Computed properties of Ca4H5F3 (P-43m)

Ca4H5F3 was derived from CaF2 (Fm-3m) by replacing 62.5% of the F by H in an ordered pattern.

r2SCAN: meta-GGA DFT (VASP), gave the structure
HSE06: hybrid DFT (Quantum ESPRESSO), at the r2SCAN geometry
PBEsol: plane-wave DFT (VASP), relaxed for itself

Computing times, on virtual CPUs of a shared Intel Xeon server
Method | k-points | One run
r2SCAN (VASP) | 5×5×5 | not given
PBEsol (VASP) | 5×5×5 | not given
mBEEF (VASP) | 5×5×5 | not given
MS2 (GPAW) | 5×5×5 | 3.6 min on 2 CPUs
r2SCANh (VASP) | 3×3×3 | not given
HSE06 (Quantum ESPRESSO) | 3×3×3 | not given
HSE06+BSE (VASP) | 4×4×4 | not given
One run is the wall time to compute the 12-atom cell from scratch, at fixed geometry with those k-points, plus any analysis of its bands, orbitals and charges, which differs between methods. The time of a method with +BSE in its name includes its semilocal bands and screening, but not the run whose gap it borrows.

The thermal expansion is from quasi-harmonic theory to first order, for the perfect crystal. Against 74 measured crystals, r2SCAN's mean coefficient was typically 10% off, and one time in ten 30% or more. PBEsol's was no worse, at 9% and 21%. The phonons were computed in supercells, with k-meshes of their own. The learned potential's expansion is only a rough guide: typically 10% off PBEsol's, and at times a third or more.

The crystal is cubic (P-43m). Its primitive cell in POSCAR format:
Ca4H5F3
1.0
0 0 -5.4325
0 -5.4325 0
-5.4325 0 0
H F Ca
5 3 4
Direct
0.75 0.75 0.75
0.75 0.25 0.25
0.25 0.75 0.25
0.25 0.25 0.75
0.75 0.75 0.25
0.25 0.25 0.25
0.25 0.75 0.75
0.75 0.25 0.75
0.0008 0.0008 0.9992
0.0008 0.4992 0.5008
0.4992 0.0008 0.5008
0.4992 0.4992 0.9992

At 0 K, r2SCAN finds no imaginary vibration at the zone centre. Its r2SCAN energy of mixing from CaF2 and CaH2 in the Fm-3m structure is +5 meV/atom.

Method | Band gap (eV) | Formation energy (eV/atom) | Volume per atom (Å³) | Mean linear thermal expansion coefficient at 300 K (10⁻⁶/K)
r2SCAN | 3.83 | −1.994 | 13.36 | 14.8
HSE06 | 4.61 | n/a | n/a | n/a
PBEsol | 3.25 | −1.844 | 13.06 | 15.7

In r2SCAN the gap is direct in this ordered cell; the valence edge is mainly H s; the conduction edge is mainly Ca d. Excitons were added by the Bethe-Salpeter equation (HSE06+BSE, in VASP), on PBEsol bands moved rigidly to the gap of HSE06. A supercell's folded zone can make an indirect gap and its exciton count as direct. In tests, such excitons' binding energies lay up to 35% above those of published calculations. The ions are held still. In a polar crystal their screening weakens the real binding, at times severalfold if it is well under 1 eV. The equation's k-mesh and limited bands can put its refractive index 5% off, or 10% near the absorption edge. HSE06's gap is often 1 to 3 eV too narrow in a wide-gap crystal, and about 1 eV in a thin film, which puts the excitons too low by as much, and an index up to 15% too high. In HSE06+BSE, the lowest direct exciton's binding energy is 1.07 eV, the lowest bright exciton's energy is 3.54 eV and the mean refractive index at 589 nm is 1.99. The binding energy counts from the smallest direct gap, and that exciton is bright.